MgCdZn2O4 (Cmmm)

The starting structure is that of ZnO (Fm-3m), with 1/4 of the Zn replaced by Cd and 1/4 of the Zn replaced by Mg in one ordered arrangement.

Structure relaxed by PBEsol in the program VASP. Relaxed separately: the hybrid HSE06 (VASP), the machine-learned potential SevenNet-0 and r2SCAN (GPAW).

Computing times, on virtual CPUs of a shared Intel Xeon server
Method | k-points | One run
PBEsol (VASP) | 5×5×8 | not given
r2SCAN (GPAW) | 5×5×8 | 4.3 min on 8 CPUs
DD-RSH-CAM (VASP) | 3×3×4 | not given
HSE06 (VASP) | 3×3×5 | not given
SevenNet-0 | n/a | under 1 s on 1 CPU
One run is the wall time to compute the 8-atom cell from scratch, at fixed geometry with those k-points, plus any analysis of its bands, orbitals and charges, which differs between methods. One run of DD-RSH-CAM (VASP) leaves out the run for its permittivity. Semilocal runs correct the energies, forces and stresses of HSE06 (VASP) for a coarse k-mesh, and a single run's time leaves them out.

The HSE06 k-mesh is coarse, which can put its gap about 0.05 eV off.

Band gap (eV): PBEsol gives 0.83, HSE06 gives 2.52, r2SCAN gives 1.52
Formation energy (eV/atom): PBEsol gives −1.621, HSE06 gives −1.640, SevenNet-0 gives −1.575, r2SCAN gives −1.758
Volume per atom (Å³): PBEsol gives 10.49, HSE06 gives 10.54, SevenNet-0 gives 10.95, r2SCAN gives 10.48
Harmonic-mean electron mass (m_e): PBEsol gives 0.181, HSE06 gives 0.228, r2SCAN gives 0.219
Highest TO phonon at Γ (cm⁻¹): PBEsol gives 542, SevenNet-0 gives 528

In PBEsol the gap is direct; the valence edge is mainly O p and Zn d; the conduction edge is mainly Zn s and O s. The hybrid DD-RSH-CAM in the program VASP disagrees on the band gap, giving 3.50 eV.

At 0 K, PBEsol finds it unstable, with imaginary vibration at the zone centre (down to 81i cm⁻¹).

The crystal is orthorhombic (Cmmm). Its primitive cell in POSCAR format:
MgCdZn2O4
1.0
-4.3727 0 3.1105
4.3727 0 3.1105
0 3.0841 0
O Mg Zn Cd
4 1 2 1
Direct
0.2273 0.2273 0
0.2392 0.7608 0.5
0.7608 0.2392 0.5
0.7727 0.7727 0
0 0 0.5
0.5 0 0
0 0.5 0
0.5 0.5 0.5

Mg has 6 O at 2.09 Å; Zn has 6 O at 2.19 Å; Cd has 6 O at 2.28 to 2.29 Å.